Relaxed structures from a DFT study of interstitial Mo in Si2ON2 (Cmc21)

They can include metastable forms and reference structures, such as a clean host or a free molecule. Learned potentials proposed many of the starting structures, and made any amorphous part.

A periodic cell (MoN64O32Si64, charge +2, atomic moments summing to 3.6 μB), relaxed in r2SCAN:
161
Lattice="-8.8846 0 9.712 8.8846 0 9.712 -8.8846 11.0019 0" pbc="T T T"
N -6.389 7.582 0.756
Si -1.547 4.669 2.434
Si -6.01 7.445 2.428
Si -7.308 10.188 2.423
Si -2.859 1.924 2.481
O -4.44 7.112 2.685
O -8.882 9.85 2.669
N -1.953 0.664 3.188
N 1.935 0.698 3.177
N -2.474 3.424 3.184
N -6.957 6.22 3.187
N -6.375 8.957 3.178
Si 1.574 0.844 4.847
Si -5.999 9.098 4.848
Si -1.565 0.816 4.871
Si -6.013 3.615 4.884
Si -2.861 3.575 4.863
Si -1.565 6.315 4.853
Si -7.321 6.352 4.863
Si -11.748 9.061 4.866
O 0.002 1.159 5.103
O -4.433 3.914 5.089
O -8.893 6.66 5.114
O -4.424 9.409 5.092
N -6.389 2.095 5.618
N -2.507 2.055 5.605
N 2.505 2.085 5.605
N -6.938 4.848 5.627
N -1.927 4.803 5.611
N -2.506 7.549 5.6
N -6.385 7.591 5.605
N -10.808 10.3 5.61
N -6.928 10.34 5.609
Si -6.015 1.934 7.294
Si -2.877 1.908 7.28
Si 2.86 1.954 7.266
Si -7.312 4.684 7.296
Si -1.569 4.651 7.284
Si 1.563 4.695 7.278
Si -11.761 7.401 7.287
Si -6.015 7.418 7.267
Si -2.865 7.389 7.268
Si -1.554 10.148 7.265
Si -10.458 10.155 7.288
Si -7.32 10.181 7.265
O -4.447 1.585 7.529
O -8.878 4.339 7.546
O 0.004 4.334 7.538
O -4.444 7.111 7.539
O 4.43 1.584 7.585
O -8.878 9.85 7.551
N -6.959 0.702 8.042
N -1.942 0.669 8.033
N 1.923 0.71 8.028
N -6.373 3.449 8.04
N -2.499 3.412 8.035
N 2.5 3.451 8.042
N -10.837 6.156 8.044
N -6.949 6.201 8.046
N -1.947 6.157 8.04
N 1.935 6.197 8.042
N -11.382 8.912 8.036
N -6.378 8.946 8.025
N -2.459 8.894 8.028
Si -7.318 0.849 9.717
Si -1.613 0.806 9.71
Si 7.327 0.795 9.695
Si 1.513 0.875 9.675
Si -6.006 3.589 9.713
Si -2.873 3.562 9.708
Si 2.876 3.65 9.697
Si -10.462 6.302 9.713
Si -7.328 6.321 9.716
Si -1.562 6.282 9.709
Si 1.566 6.351 9.712
Si -6.01 9.015 9.672
Si -2.769 8.996 9.693
Si -14.901 9.092 9.712
Si -11.765 9.053 9.708
O -4.387 9.371 9.927
O -0.022 1.133 10
O -8.907 1.19 9.978
O -4.436 3.909 9.961
O 4.446 3.931 9.958
O -8.895 6.645 9.97
O -0.005 6.655 9.961
O -13.329 9.404 9.963
Mo 4.2 0.529 10.159
N 6.213 1.956 10.436
N -2.515 2.05 10.464
N -6.388 2.082 10.47
N 2.572 2.071 10.467
N -10.804 4.764 10.467
N -6.931 4.829 10.472
N -1.93 4.785 10.469
N 1.93 4.831 10.476
N -11.397 7.538 10.46
N -2.486 7.521 10.477
N -6.406 7.584 10.476
N -15.841 10.333 10.458
N -10.834 10.296 10.452
N -1.951 10.297 10.47
N -6.702 10.434 10.467
Si -6.005 1.93 12.14
Si -2.87 1.899 12.141
Si -7.298 4.684 12.146
Si -1.581 4.652 12.147
Si -11.749 7.411 12.138
Si -10.43 10.157 12.114
Si 2.828 1.994 12.225
Si 1.549 4.721 12.153
Si -6.015 7.43 12.156
Si -2.866 7.396 12.154
O -8.825 9.856 12.235
Si -7.254 10.206 12.155
Si -1.567 10.151 12.159
O -4.44 1.576 12.393
O 4.421 1.662 12.45
O -8.865 4.34 12.395
O -0.005 4.346 12.394
O -4.446 7.093 12.365
N -1.919 0.66 12.883
N 1.927 0.72 12.911
N -6.361 3.448 12.89
N -2.499 3.407 12.898
N 2.479 3.491 12.919
N -10.822 6.169 12.891
N -6.949 6.203 12.9
N -1.949 6.16 12.905
N -11.334 8.915 12.891
N -2.503 8.916 12.896
N -6.344 8.963 12.895
Si -1.573 0.812 14.56
Si 1.563 0.849 14.601
Si -6.004 3.6 14.561
Si -2.869 3.567 14.568
Si -7.314 6.343 14.576
Si -1.574 6.311 14.578
Si -11.741 9.064 14.556
Si -5.999 9.095 14.584
O -0.009 1.162 14.831
O -4.434 3.908 14.831
O -8.885 6.661 14.822
O -4.428 9.417 14.826
N -2.521 2.041 15.316
N -6.936 4.831 15.323
N -1.929 4.793 15.327
N -2.51 7.547 15.325
N -6.383 7.586 15.323
N -10.808 10.3 15.314
N -6.934 10.337 15.326
Si -2.868 1.904 16.983
Si -1.563 4.656 16.998
Si -6.013 7.432 16.997
Si -7.302 10.186 17.003
O -4.448 7.086 17.249
O -8.873 9.854 17.252
N -6.377 8.945 17.749
N -1.967 0.646 17.751
N -2.488 3.399 17.753
Si -2.878 3.574 19.41

A periodic cell (MoN64O32Si64, atomic moments summing to 1.7 μB), relaxed in r2SCAN:
161
Lattice="-8.8846 0 9.712 8.8846 0 9.712 -8.8846 11.0019 0" pbc="T T T"
N -2.288 2.186 0.788
N -6.37 7.552 0.762
Si -5.99 7.407 2.435
Si -7.311 10.159 2.436
Si -2.816 1.982 2.456
O -4.42 7.079 2.684
O -8.891 9.84 2.652
N -1.919 0.704 3.187
N 1.932 0.672 3.185
N -2.511 3.469 3.227
N -6.929 6.17 3.186
N -6.38 8.92 3.184
Si -1.57 0.849 4.87
Si 1.573 0.824 4.865
Si -6.025 3.565 4.857
Si -2.882 3.606 4.889
Si -7.312 6.324 4.855
Si -1.534 6.332 4.864
Si -11.769 9.096 4.854
Si -6.007 9.073 4.858
O 0.004 1.145 5.126
O -4.465 3.895 5.135
O -8.882 6.667 5.098
O -4.439 9.411 5.099
N -6.384 2.049 5.608
N -2.495 2.085 5.63
N 2.504 2.06 5.62
N -6.971 4.8 5.603
N -6.374 7.558 5.606
N -2.501 7.573 5.608
N -10.84 10.335 5.61
N -6.942 10.309 5.611
N -2 4.86 5.656
Si -6.001 1.913 7.275
Si -2.863 1.936 7.299
Si 2.864 1.914 7.291
Si -7.318 4.666 7.278
Si -1.579 4.692 7.3
Si 1.572 4.67 7.293
Si -11.763 7.442 7.27
Si -6.008 7.415 7.279
Si -2.864 7.426 7.279
Si -10.462 10.181 7.282
Si -7.316 10.161 7.284
Si -1.579 10.177 7.275
O -4.435 1.597 7.546
O 4.441 1.589 7.541
O -0.005 4.349 7.536
O -4.437 7.098 7.536
O -8.891 9.842 7.524
O -8.896 4.33 7.565
N -6.914 0.66 8.031
N -1.936 0.69 8.043
N 1.939 0.668 8.041
N -6.389 3.42 8.029
N 2.499 3.423 8.05
N -10.814 6.214 8.01
N -6.944 6.175 8.024
N -11.396 8.946 8.037
N -6.389 8.92 8.039
N -2.503 8.945 8.041
N -2.511 3.448 8.056
N -1.936 6.203 8.059
N 1.944 6.175 8.054
Si -7.265 0.785 9.695
Si -1.576 0.834 9.717
Si 1.566 0.81 9.714
Si 7.31 0.815 9.692
Si -11.753 3.641 9.693
Si -6.034 3.601 9.707
Si -2.887 3.592 9.723
Si 2.865 3.562 9.717
Si -7.326 6.336 9.699
Si -1.57 6.34 9.727
Si 1.576 6.318 9.723
Si -10.447 6.376 9.688
Si -14.896 9.052 9.707
Si -11.763 9.084 9.714
Si -6.016 9.056 9.714
Si -2.878 9.082 9.712
O -8.859 1.158 9.932
O -8.882 6.745 9.912
O -0.002 1.15 9.971
O -4.47 3.92 9.98
O 4.449 3.871 9.986
O 0.006 6.648 9.984
O -13.335 9.415 9.952
O -4.447 9.409 9.959
N -10.751 4.842 10.413
N -7.077 4.779 10.431
N -6.473 2.102 10.484
N -2.513 2.075 10.464
N 2.497 2.051 10.463
Mo -8.985 3.509 10.503
N -1.956 4.829 10.477
N 1.949 4.805 10.475
N -6.358 7.531 10.458
N -11.403 7.569 10.461
N -2.498 7.584 10.477
N -15.82 10.3 10.468
N -10.834 10.323 10.465
N -6.95 10.296 10.461
N -1.962 10.346 10.47
Si -2.886 1.926 12.136
Si 2.898 1.907 12.127
Si -1.572 4.679 12.146
Si 1.578 4.659 12.147
Si -11.72 7.386 12.149
Si -6.042 7.364 12.147
Si -2.889 7.428 12.147
Si -10.463 10.17 12.139
Si -7.305 10.152 12.138
Si -6.043 1.944 12.165
Si -1.58 10.185 12.15
O 4.492 1.607 12.282
Si -10.177 4.585 12.326
Si -7.605 4.567 12.289
O -4.464 1.605 12.354
O 0.001 4.349 12.39
O -4.454 7.076 12.395
O -8.885 9.87 12.389
N -1.962 0.681 12.889
N 1.99 0.658 12.892
N -6.406 3.433 12.915
N -2.502 3.434 12.891
N 2.508 3.411 12.893
N -10.748 6.183 12.886
N -7.014 6.156 12.873
N -1.941 6.195 12.893
N -11.379 8.924 12.89
N -6.395 8.899 12.884
N -2.519 8.95 12.891
O -8.879 4.474 13.427
Si -1.571 0.829 14.556
Si 1.58 0.808 14.556
Si -6.018 3.582 14.579
Si -2.867 3.584 14.563
Si -7.351 6.304 14.563
Si -1.571 6.345 14.563
Si -6.024 9.05 14.557
Si -11.751 9.073 14.562
O 0.007 1.147 14.787
O -4.436 3.889 14.815
O -4.457 9.413 14.809
O -8.881 6.729 14.941
N -2.49 2.073 15.318
N -1.935 4.827 15.313
N -6.376 7.543 15.309
N -2.505 7.584 15.311
N -10.83 10.327 15.318
N -6.952 10.298 15.312
N -6.897 4.832 15.36
Si -2.882 1.935 16.982
Si -1.583 4.694 16.985
Si -6.02 7.402 16.982
Si -7.311 10.152 16.983
O -4.443 7.096 17.239
O -8.89 9.873 17.253
N -1.949 0.698 17.747
N -2.529 3.454 17.729
N -6.395 8.914 17.748

A periodic cell (MoN64O32Si64, charge -2), relaxed in r2SCAN:
161
Lattice="-8.8846 0 9.712 8.8846 0 9.712 -8.8846 11.0019 0" pbc="T T T"
N -6.393 7.573 0.754
Si -2.903 1.84 2.415
Si -1.588 4.659 2.418
Si -6.046 7.471 2.441
Si -10.232 10.154 2.424
Si -7.531 10.153 2.422
O -8.881 9.168 2.45
O -4.467 7.104 2.67
N -2.021 0.6 3.149
Mo -0.008 1.485 3.077
N 2.009 0.606 3.15
N -2.409 3.344 3.177
N -6.949 6.196 3.186
N -6.395 8.974 3.169
Si -11.702 9.143 4.836
Si -6.064 9.146 4.837
Si -2.814 3.502 4.864
Si -5.987 3.584 4.851
Si -7.303 6.347 4.859
Si -1.582 6.314 4.854
Si -2.902 9.074 4.863
Si -1.222 0.899 5.003
Si 1.22 0.902 4.999
O -4.4 3.871 5.037
O -8.885 6.606 5.128
O -4.465 9.413 5.111
N -2.465 2.036 5.645
N 2.462 2.04 5.642
N -6.382 2.077 5.608
N -6.897 4.833 5.614
N -1.931 4.8 5.606
N -6.394 7.596 5.602
N -2.509 7.558 5.609
N -10.75 10.322 5.617
N -7.018 10.325 5.614
O 0.001 1.004 6.22
Si -6.013 1.927 7.283
Si -2.856 1.899 7.291
Si 2.855 1.902 7.288
Si -7.304 4.686 7.277
Si -1.575 4.658 7.286
Si 1.575 4.662 7.285
Si -11.744 7.449 7.272
Si -2.883 7.417 7.285
Si -6.025 7.452 7.271
Si -10.408 10.185 7.286
Si -7.361 10.189 7.283
Si -1.577 10.166 7.282
O -4.447 1.621 7.539
O 4.445 1.621 7.535
O -8.884 4.357 7.492
O 0.001 4.37 7.544
O -4.455 7.09 7.52
O -8.884 9.756 7.702
N -6.948 0.686 8.022
N -6.388 3.44 8.037
N -10.824 6.192 8.037
N -6.947 6.196 8.036
N -1.961 6.172 8.036
N 1.96 6.176 8.036
N -11.393 8.944 8.04
N -6.374 8.948 8.038
N -2.501 8.925 8.033
N -2.006 0.644 8.094
N 2.006 0.647 8.093
N -2.487 3.42 8.054
N 2.49 3.424 8.052
Si -7.323 0.828 9.702
Si -1.579 0.804 9.726
Si 1.579 0.807 9.725
Si 7.322 0.825 9.702
Si -5.999 3.567 9.708
Si -2.853 3.572 9.72
Si 2.853 3.576 9.718
Si 6 3.564 9.707
Si -10.465 6.331 9.711
Si -7.305 6.334 9.711
Si -1.578 6.331 9.71
Si 1.577 6.334 9.709
Si -14.938 9.097 9.725
Si -11.778 9.084 9.705
Si -5.989 9.088 9.703
Si -2.829 9.094 9.725
O -8.886 1.297 9.896
O -0.001 6.637 9.922
O 0 1.111 9.973
O -4.429 3.899 9.959
O 4.43 3.901 9.958
O -8.885 6.633 9.974
O -13.352 9.412 9.963
O -4.415 9.413 9.962
N 6.347 2.046 10.444
N -6.351 2.05 10.446
N -15.916 10.312 10.428
N -1.849 10.307 10.427
N -2.471 2.071 10.484
N 2.469 2.076 10.483
N -10.842 4.81 10.461
N -6.924 4.815 10.461
N -1.943 4.823 10.473
N 1.943 4.826 10.473
N -11.399 7.566 10.467
N -6.372 7.57 10.467
N -2.492 7.57 10.466
N -10.847 10.306 10.493
N -6.92 10.309 10.493
Si -5.984 1.844 12.128
Si -2.837 1.926 12.149
Si 2.834 1.931 12.148
Si -7.292 4.664 12.131
Si -1.572 4.689 12.146
Si 1.57 4.693 12.145
Si -11.782 7.418 12.14
Si -5.987 7.422 12.139
Si -2.837 7.469 12.154
Si -10.459 10.157 12.153
Si -7.309 10.16 12.153
O -4.405 1.607 12.392
O 4.401 1.616 12.392
O -8.882 4.362 12.361
O -0.001 4.351 12.382
O -4.418 7.107 12.382
O -8.884 9.821 12.393
N -1.919 0.677 12.904
N 1.917 0.681 12.903
N -6.465 3.353 12.888
N -2.484 3.438 12.901
N 2.482 3.442 12.901
N -10.861 6.16 12.893
N -6.909 6.165 12.893
N -1.938 6.192 12.898
N -11.39 8.919 12.906
N -6.376 8.925 12.905
N -2.481 8.969 12.882
Si -1.573 0.823 14.581
Si 1.574 0.826 14.581
Si -6.068 3.506 14.576
Si -2.896 3.581 14.564
Si -7.302 6.318 14.566
Si -1.581 6.344 14.571
Si -5.98 9.078 14.574
O 0 1.141 14.846
O -4.482 3.871 14.756
O -8.885 6.652 14.773
O -4.417 9.414 14.822
N -2.502 2.073 15.319
N -6.951 4.804 15.318
N -1.985 4.83 15.325
N -6.376 7.563 15.321
N -2.491 7.593 15.315
N -10.839 10.311 15.32
N -6.927 10.315 15.321
Si -2.872 1.924 16.994
Si -1.58 4.683 16.989
Si -6.002 7.42 16.997
Si -7.307 10.169 16.994
O -4.431 7.09 17.232
O -8.884 9.844 17.217
N -1.939 0.682 17.734
N -2.495 3.436 17.748
N -6.381 8.929 17.745

A periodic cell (MoN64O32Si64, charge -4), relaxed in r2SCAN:
161
Lattice="-8.8846 0 9.712 8.8846 0 9.712 -8.8846 11.0019 0" pbc="T T T"
N -6.375 7.558 0.747
O -8.885 8.939 2.202
Si -2.907 1.864 2.448
Si -1.592 4.654 2.429
Si -6.059 7.473 2.443
Si -10.13 10.112 2.453
Si -7.64 10.113 2.453
O -4.465 7.119 2.669
Mo -0.001 1.075 2.891
N -2.259 0.575 3.231
N 2.257 0.576 3.232
N -2.525 3.435 3.165
N -6.935 6.181 3.192
N -6.439 8.938 3.19
Si -11.713 9.131 4.829
Si -6.056 9.132 4.829
Si -1.245 0.799 4.865
Si 1.245 0.8 4.865
Si -2.836 3.507 4.853
Si -6.004 3.581 4.864
Si -7.302 6.346 4.86
Si -1.581 6.318 4.851
Si -2.892 9.078 4.865
O -4.426 3.869 5.092
O -8.885 6.618 5.122
O -4.453 9.392 5.101
N -6.394 2.073 5.62
N -2.417 2.054 5.617
N 2.415 2.055 5.617
N -6.921 4.829 5.622
N -1.952 4.816 5.6
N -6.38 7.577 5.608
N -2.499 7.566 5.61
N -10.801 10.3 5.635
N -6.967 10.3 5.635
O 0 0.936 6.111
Si -2.827 1.904 7.248
Si 2.826 1.905 7.247
Si -6.004 1.924 7.296
Si -7.304 4.684 7.289
Si -1.579 4.665 7.271
Si 1.579 4.666 7.271
Si -2.883 7.424 7.285
Si -11.741 7.453 7.277
Si -6.028 7.454 7.276
Si -10.401 10.198 7.27
Si -7.368 10.199 7.27
Si -1.581 10.18 7.303
O -4.427 1.627 7.508
O 4.426 1.628 7.508
O -8.885 4.361 7.518
O 0 4.385 7.52
O -4.455 7.096 7.524
O -8.884 9.754 7.707
N -6.943 0.692 8.046
N -6.381 3.442 8.04
N -2.479 3.423 8.041
N 2.479 3.424 8.041
N -10.825 6.195 8.044
N -6.945 6.195 8.044
N -1.966 6.175 8.032
N 1.966 6.176 8.032
N -11.378 8.945 8.044
N -6.391 8.945 8.044
N -2.507 8.928 8.034
N -1.995 0.654 8.085
N 1.996 0.654 8.085
Si -1.577 0.81 9.714
Si 1.578 0.811 9.714
Si -5.997 3.562 9.717
Si -2.848 3.578 9.704
Si 2.848 3.578 9.705
Si 5.996 3.561 9.717
Si -10.464 6.328 9.719
Si -7.306 6.328 9.718
Si -1.582 6.335 9.706
Si 1.581 6.335 9.706
Si -14.934 9.097 9.735
Si -11.768 9.083 9.701
Si -6.001 9.083 9.701
Si -2.835 9.097 9.735
Si -7.308 0.815 9.757
Si 7.307 0.815 9.757
O -8.885 1.268 9.941
O -4.422 3.914 9.937
O 4.421 3.915 9.937
O 0 6.611 9.892
O 0 1.092 9.975
O -8.885 6.639 9.971
O -13.339 9.391 9.954
O -4.43 9.39 9.953
N -15.877 10.301 10.439
N -1.892 10.301 10.438
N -6.329 2.057 10.45
N -2.43 2.093 10.476
N 2.429 2.094 10.476
N 6.328 2.057 10.45
N -10.842 4.815 10.464
N -6.928 4.815 10.464
N -1.949 4.828 10.471
N 1.947 4.828 10.471
N -11.386 7.571 10.473
N -6.384 7.572 10.473
N -2.51 7.558 10.459
N -10.853 10.316 10.492
N -6.916 10.316 10.492
Si -2.805 1.952 12.141
Si 2.803 1.953 12.141
Si -7.294 4.654 12.142
Si -1.572 4.698 12.142
Si 1.57 4.698 12.142
Si -11.777 7.425 12.143
Si -5.993 7.426 12.143
Si -7.309 10.17 12.15
Si -5.979 1.865 12.16
Si -2.826 7.473 12.155
Si -10.46 10.169 12.15
O -4.359 1.713 12.334
O 4.358 1.715 12.334
O -8.885 4.343 12.363
O -0.001 4.366 12.356
O -4.421 7.12 12.381
O -8.885 9.825 12.381
N -1.908 0.687 12.907
N 1.908 0.687 12.906
N -6.36 3.436 12.877
N -2.439 3.442 12.922
N 2.437 3.443 12.922
N -10.833 6.184 12.886
N -6.936 6.185 12.886
N -1.95 6.181 12.904
N -11.381 8.931 12.907
N -6.388 8.931 12.907
N -2.445 8.938 12.902
Si -1.574 0.825 14.588
Si 1.574 0.825 14.588
Si -6.048 3.508 14.566
Si -2.88 3.58 14.576
Si -7.303 6.319 14.563
Si -1.582 6.346 14.572
Si -5.993 9.079 14.577
O -4.458 3.869 14.805
O -8.885 6.65 14.791
O -4.431 9.393 14.813
O 0 1.142 14.85
N -2.491 2.072 15.332
N -6.933 4.817 15.312
N -1.964 4.829 15.334
N -6.386 7.567 15.322
N -2.505 7.577 15.321
N -10.838 10.317 15.332
N -6.931 10.317 15.332
Si -2.881 1.923 17.008
Si -1.582 4.683 17.001
Si -6.002 7.425 16.998
Si -7.304 10.181 17.016
O -4.43 7.097 17.236
O -8.885 9.853 17.22
N -6.378 8.929 17.746
N -1.943 0.691 17.758
N -2.504 3.442 17.752

A periodic cell (MoN64O32Si64, charge -3, atomic moments summing to 0.9 μB), relaxed in r2SCAN:
161
Lattice="-8.8846 0 9.712 8.8846 0 9.712 -8.8846 11.0019 0" pbc="T T T"
N -6.389 7.562 0.753
O -8.885 9 2.257
Si -2.906 1.845 2.44
Si -1.592 4.644 2.427
Si -6.063 7.472 2.446
Si -10.152 10.125 2.425
Si -7.618 10.125 2.425
O -4.472 7.118 2.676
Mo 0 1.223 2.943
N -2.126 0.572 3.192
N 2.125 0.573 3.193
N -2.513 3.403 3.167
N -6.944 6.179 3.188
N -6.443 8.951 3.187
Si -11.699 9.137 4.835
Si -6.069 9.137 4.835
Si -1.236 0.86 4.928
Si 1.237 0.861 4.928
Si -2.843 3.512 4.857
Si -6.002 3.577 4.86
Si -7.305 6.342 4.86
Si -1.582 6.317 4.85
Si -2.902 9.075 4.864
O -4.426 3.873 5.093
O -8.884 6.619 5.125
O -4.466 9.402 5.099
N -2.446 2.048 5.621
N 2.446 2.049 5.621
N -6.392 2.069 5.613
N -6.919 4.825 5.617
N -1.947 4.809 5.598
N -6.39 7.583 5.607
N -2.507 7.561 5.609
N -10.771 10.316 5.629
N -6.997 10.316 5.629
O 0.001 1.001 6.151
Si -6.009 1.923 7.287
Si -2.841 1.903 7.264
Si 2.841 1.903 7.264
Si -7.306 4.68 7.284
Si -1.578 4.661 7.273
Si 1.578 4.661 7.273
Si -11.742 7.449 7.276
Si -6.027 7.449 7.276
Si -2.883 7.42 7.286
Si -10.409 10.192 7.282
Si -7.36 10.192 7.282
Si -1.58 10.172 7.295
O -4.435 1.621 7.516
O 4.436 1.621 7.516
O -8.885 4.354 7.516
O 0 4.378 7.522
O -4.455 7.093 7.524
O -8.884 9.766 7.701
N -6.944 0.688 8.035
N -6.388 3.436 8.041
N -2.483 3.422 8.046
N 2.484 3.422 8.046
N -10.827 6.189 8.043
N -6.942 6.189 8.043
N -1.963 6.171 8.032
N 1.964 6.171 8.032
N -11.385 8.943 8.045
N -6.383 8.943 8.045
N -2.502 8.925 8.037
N -2.001 0.652 8.088
N 2.002 0.651 8.088
Si -7.314 0.818 9.728
Si -1.579 0.806 9.721
Si 1.58 0.806 9.721
Si 7.313 0.817 9.728
Si -6.003 3.56 9.716
Si -2.855 3.57 9.711
Si 2.855 3.571 9.712
Si 6.003 3.56 9.716
Si -10.464 6.329 9.717
Si -7.305 6.329 9.717
Si -1.581 6.328 9.706
Si 1.581 6.328 9.707
Si -14.94 9.094 9.734
Si -11.776 9.082 9.706
Si -5.993 9.082 9.706
Si -2.829 9.093 9.733
O -8.885 1.281 9.921
O -4.43 3.902 9.948
O 4.43 3.903 9.948
O 0 6.611 9.904
O 0.001 1.099 9.974
O -8.884 6.637 9.973
O -13.349 9.399 9.96
O -4.42 9.398 9.959
N -15.898 10.306 10.435
N -1.872 10.306 10.434
N -6.342 2.049 10.455
N 6.341 2.048 10.455
N -2.458 2.078 10.482
N 2.458 2.078 10.482
N -10.835 4.809 10.463
N -6.934 4.81 10.463
N -1.949 4.821 10.471
N 1.948 4.821 10.471
N -11.396 7.565 10.472
N -6.373 7.566 10.472
N -2.495 7.561 10.465
N -10.85 10.309 10.494
N -6.919 10.309 10.495
Si -2.826 1.93 12.148
Si 2.825 1.93 12.148
Si -7.293 4.645 12.14
Si -1.571 4.685 12.142
Si 1.571 4.685 12.142
Si -11.783 7.418 12.143
Si -5.986 7.418 12.143
Si -5.98 1.845 12.152
Si -2.822 7.472 12.158
Si -10.459 10.157 12.154
Si -7.31 10.157 12.154
O -4.383 1.625 12.374
O 4.382 1.625 12.375
O -8.884 4.311 12.374
O 0 4.343 12.368
O -4.412 7.119 12.388
O -8.885 9.813 12.386
N -1.909 0.678 12.905
N 1.908 0.678 12.905
N -6.371 3.404 12.879
N -2.47 3.436 12.909
N 2.47 3.436 12.909
N -10.841 6.168 12.886
N -6.928 6.169 12.886
N -1.94 6.179 12.9
N -11.39 8.921 12.908
N -6.379 8.922 12.908
N -2.441 8.951 12.899
Si -1.573 0.817 14.585
Si 1.573 0.817 14.585
Si -6.041 3.512 14.57
Si -2.882 3.577 14.572
Si -7.302 6.318 14.563
Si -1.579 6.342 14.572
Si -5.982 9.076 14.576
O -4.458 3.873 14.806
O -8.884 6.645 14.787
O -4.418 9.403 14.811
O 0 1.131 14.854
N -2.492 2.069 15.325
N -6.937 4.809 15.311
N -1.966 4.825 15.329
N -6.377 7.562 15.322
N -2.494 7.583 15.32
N -10.843 10.311 15.33
N -6.926 10.311 15.33
Si -2.876 1.923 16.998
Si -1.579 4.68 16.996
Si -6.001 7.421 16.999
Si -7.305 10.172 17.008
O -4.429 7.094 17.236
O -8.885 9.849 17.219
N -1.941 0.688 17.747
N -6.382 8.925 17.749
N -2.497 3.435 17.752

A periodic cell (MoN64O32Si64, charge -1, atomic moments summing to 0.9 μB), relaxed in r2SCAN:
161
Lattice="-8.8846 0 9.712 8.8846 0 9.712 -8.8846 11.0019 0" pbc="T T T"
N -2.307 2.182 0.775
N -6.365 7.552 0.76
Si -5.978 7.407 2.433
Si -7.31 10.163 2.431
Si -2.798 2.002 2.451
O -8.892 9.835 2.646
O -4.41 7.076 2.681
N -1.92 0.706 3.19
N 1.929 0.675 3.183
N -2.515 3.478 3.243
N -6.924 6.169 3.178
N -6.378 8.921 3.177
Si -7.309 6.324 4.847
Si -11.776 9.098 4.848
Si -1.571 0.849 4.871
Si 1.576 0.828 4.862
Si -6.025 3.56 4.859
Si -2.884 3.608 4.893
Si -1.524 6.318 4.86
Si -6.003 9.075 4.851
O 0.005 1.128 5.134
O -8.88 6.673 5.083
O -4.433 9.412 5.089
O -4.47 3.882 5.157
N -6.385 2.041 5.603
N -2.491 2.085 5.634
N 2.503 2.06 5.623
N -6.974 4.799 5.592
N -6.368 7.558 5.596
N -2.499 7.568 5.606
N -10.849 10.333 5.611
N -6.937 10.308 5.607
N -2.023 4.867 5.673
Si -5.997 1.911 7.271
Si -2.856 1.934 7.298
Si 2.859 1.912 7.29
Si -7.315 4.665 7.273
Si -1.58 4.691 7.302
Si 1.573 4.67 7.293
Si -11.762 7.437 7.266
Si -6.008 7.415 7.272
Si -2.861 7.421 7.274
Si -10.464 10.181 7.282
Si -7.314 10.16 7.28
Si -1.58 10.175 7.275
O -4.429 1.592 7.539
O 4.436 1.584 7.534
O -8.894 4.322 7.524
O -0.005 4.352 7.534
O -4.435 7.101 7.534
O -8.891 9.841 7.512
N -6.904 0.655 8.028
N -1.931 0.69 8.047
N 1.936 0.665 8.043
N -6.379 3.418 8.015
N -10.81 6.214 7.991
N -6.944 6.18 8.005
N -11.399 8.945 8.03
N -6.388 8.92 8.035
N -2.502 8.94 8.038
N -2.501 3.442 8.062
N 2.483 3.414 8.055
N -1.935 6.201 8.067
N 1.945 6.173 8.061
Si -7.268 0.791 9.692
Si -1.576 0.828 9.721
Si 1.565 0.804 9.716
Si 7.309 0.821 9.695
Si -11.751 3.648 9.687
Si -6.034 3.61 9.701
Si -2.882 3.587 9.726
Si 2.858 3.555 9.718
Si -7.333 6.328 9.691
Si -1.569 6.341 9.731
Si 1.577 6.318 9.726
Si -10.442 6.366 9.681
Si -14.895 9.054 9.703
Si -11.76 9.077 9.711
Si -6.018 9.05 9.713
Si -2.881 9.083 9.709
O -8.861 1.119 9.899
O -8.882 6.786 9.858
O -13.333 9.415 9.941
O -0.003 1.147 9.972
O -4.46 3.909 9.97
O 4.439 3.852 9.972
O 0.007 6.652 9.995
O -4.45 9.411 9.951
N -7.046 4.794 10.397
N -10.788 4.857 10.381
N 2.493 2.044 10.465
N -6.465 2.102 10.473
N -2.508 2.071 10.468
Mo -8.969 3.602 10.548
N -1.95 4.827 10.478
N 1.942 4.801 10.475
N -6.361 7.531 10.451
N -11.395 7.571 10.456
N -2.501 7.584 10.477
N -15.817 10.3 10.466
N -10.835 10.318 10.466
N -6.952 10.292 10.46
N -1.97 10.344 10.47
Si -2.897 1.921 12.137
Si 2.911 1.902 12.126
Si -1.574 4.677 12.147
Si 1.581 4.654 12.148
Si -6.065 7.341 12.143
Si -11.7 7.364 12.145
Si -2.902 7.426 12.145
Si -7.302 10.147 12.137
Si -10.467 10.166 12.139
Si -1.583 10.191 12.148
Si -6.06 1.965 12.162
O -4.476 1.607 12.345
O 4.502 1.612 12.273
Si -7.689 4.525 12.313
O 0.001 4.351 12.399
Si -10.096 4.552 12.36
O -4.466 7.072 12.392
O -8.885 9.886 12.389
N -1.972 0.676 12.89
N 2.003 0.65 12.891
N -6.396 3.444 12.93
N -2.503 3.43 12.892
N 2.51 3.405 12.894
N -7.036 6.143 12.871
N -10.73 6.173 12.889
N -1.944 6.196 12.889
N -11.375 8.914 12.884
N -6.399 8.891 12.88
N -2.526 8.951 12.885
O -8.88 4.486 13.571
Si -1.572 0.82 14.554
Si 1.584 0.799 14.553
Si -6.014 3.586 14.581
Si -2.866 3.578 14.565
Si -7.372 6.286 14.554
Si -1.572 6.346 14.56
Si -6.033 9.035 14.552
Si -11.745 9.062 14.555
O 0.008 1.143 14.767
O -4.429 3.876 14.839
O -4.465 9.41 14.804
O -8.884 6.741 14.985
N -2.484 2.066 15.315
N -1.932 4.826 15.302
N -6.381 7.533 15.303
N -2.509 7.587 15.304
N -10.828 10.318 15.316
N -6.958 10.289 15.31
N -6.873 4.839 15.375
Si -2.885 1.93 16.979
Si -1.582 4.69 16.98
Si -6.024 7.395 16.974
Si -7.31 10.15 16.984
O -4.445 7.098 17.234
O -8.889 9.875 17.253
N -1.959 0.69 17.746
N -2.531 3.447 17.716
N -6.398 8.906 17.745
